Relaxed structures: WMo3

In WMo3, every W atom was replaced by Ti or Nb. Each began in the structure of WMo3, and the atoms and the lattice relaxed within its symmetry.

WMo3 (P2/m), relaxed in LDA (VASP):
{"group": "P2/m", "cell": {"a": 2.701, "b": 4.411, "c": 5.177, "beta": 100.04}, "sites": [["Mo", "1a", 0, 0, 0], ["Mo", "2n", 0.2484, 0.5, 0.7499], ["W", "1g", 0.5, 0, 0.5]]}

TiMo3 (P2/m), relaxed in LDA (VASP):
{"group": "P2/m", "cell": {"a": 2.73, "b": 4.362, "c": 5.113, "beta": 100.56}, "sites": [["Mo", "1a", 0, 0, 0], ["Mo", "2n", 0.2415, 0.5, 0.7478], ["Ti", "1g", 0.5, 0, 0.5]]}

TiMo3 (P2/m), relaxed in r2SCAN (our DFT code):
{"group": "P2/m", "cell": {"a": 2.786, "b": 4.418, "c": 5.172, "beta": 100.98}, "sites": [["Mo", "1a", 0, 0, 0], ["Mo", "2n", 0.2366, 0.5, 0.7476], ["Ti", "1g", 0.5, 0, 0.5]]}

NbMo3 (P2/m), relaxed in LDA (VASP):
{"group": "P2/m", "cell": {"a": 2.726, "b": 4.455, "c": 5.22, "beta": 99.99}, "sites": [["Mo", "1a", 0, 0, 0], ["Mo", "2n", 0.2482, 0.5, 0.7527], ["Nb", "1g", 0.5, 0, 0.5]]}

NbMo3 (P2/m), relaxed in r2SCAN (our DFT code):
{"group": "P2/m", "cell": {"a": 2.763, "b": 4.5, "c": 5.274, "beta": 100.1}, "sites": [["Mo", "1a", 0, 0, 0], ["Mo", "2n", 0.2466, 0.5, 0.7519], ["Nb", "1g", 0.5, 0, 0.5]]}

TiMo3 (P2/m), held on the lattice of WMo3, relaxed in PBEsol (our DFT code):
{"group": "P2/m", "cell": {"a": 2.716, "b": 4.434, "c": 5.203, "beta": 100.07}, "sites": [["Mo", "1a", 0, 0, 0], ["Mo", "2n", 0.2396, 0.5, 0.7479], ["Ti", "1g", 0.5, 0, 0.5]]}

TiMo3 (P2/m), held on the lattice of WMo3, relaxed in LDA (VASP):
{"group": "P2/m", "cell": {"a": 2.701, "b": 4.411, "c": 5.177, "beta": 100.04}, "sites": [["Mo", "1a", 0, 0, 0], ["Mo", "2n", 0.2408, 0.5, 0.7477], ["Ti", "1g", 0.5, 0, 0.5]]}

TiMo3 (P2/m), held on the lattice of WMo3, relaxed in r2SCAN (our DFT code):
{"group": "P2/m", "cell": {"a": 2.736, "b": 4.457, "c": 5.235, "beta": 100.07}, "sites": [["Mo", "1a", 0, 0, 0], ["Mo", "2n", 0.2358, 0.5, 0.7473], ["Ti", "1g", 0.5, 0, 0.5]]}
